Relaxed structures: Li2LaYTe4

In Li2LaYTe4, a fraction x of the Li atoms was replaced by Na. Every composition used one cell of 8 atoms with 2 of these sites, and the atoms and the lattice relaxed.

Li2LaYTe4 (P2/m), relaxed in LDA (GPAW):
{"group": "P2/m", "cell": {"a": 7.288, "b": 4.34, "c": 7.521, "beta": 110.05}, "sites": [["La", "1e", 0.5, 0.5, 0], ["Li", "1a", 0, 0, 0], ["Li", "1f", 0, 0.5, 0.5], ["Te", "2m", 0.2341, 0, 0.7336], ["Te", "2n", 0.2397, 0.5, 0.2571], ["Y", "1g", 0.5, 0, 0.5]]}

NaLiLaYTe4 (P2/m), relaxed in PBEsol (our DFT code):
{"group": "P2/m", "cell": {"a": 7.581, "b": 4.428, "c": 7.682, "beta": 109.61}, "sites": [["La", "1e", 0.5, 0.5, 0], ["Li", "1f", 0, 0.5, 0.5], ["Na", "1a", 0, 0, 0], ["Te", "2m", 0.2449, 0, 0.7341], ["Te", "2n", 0.2538, 0.5, 0.2654], ["Y", "1g", 0.5, 0, 0.5]]}

NaLiLaYTe4 (P2/m), relaxed in LDA (GPAW):
{"group": "P2/m", "cell": {"a": 7.457, "b": 4.379, "c": 7.6, "beta": 109.72}, "sites": [["La", "1e", 0.5, 0.5, 0], ["Li", "1f", 0, 0.5, 0.5], ["Na", "1a", 0, 0, 0], ["Te", "2m", 0.2424, 0, 0.733], ["Te", "2n", 0.2514, 0.5, 0.2649], ["Y", "1g", 0.5, 0, 0.5]]}

Na2LaYTe4 (P2/m), relaxed in r2SCAN (our DFT code):
{"group": "P2/m", "cell": {"a": 7.856, "b": 4.533, "c": 7.938, "beta": 109.23}, "sites": [["La", "1f", 0, 0.5, 0.5], ["Na", "1a", 0, 0, 0], ["Na", "1e", 0.5, 0.5, 0], ["Te", "2m", 0.2573, 0, 0.7407], ["Te", "2n", 0.2646, 0.5, 0.2646], ["Y", "1g", 0.5, 0, 0.5]]}

Na2LaYTe4 (P2/m), relaxed in LDA (GPAW):
{"group": "P2/m", "cell": {"a": 7.662, "b": 4.422, "c": 7.691, "beta": 109.37}, "sites": [["La", "1f", 0, 0.5, 0.5], ["Na", "1a", 0, 0, 0], ["Na", "1e", 0.5, 0.5, 0], ["Te", "2m", 0.259, 0, 0.7443], ["Te", "2n", 0.264, 0.5, 0.2613], ["Y", "1g", 0.5, 0, 0.5]]}
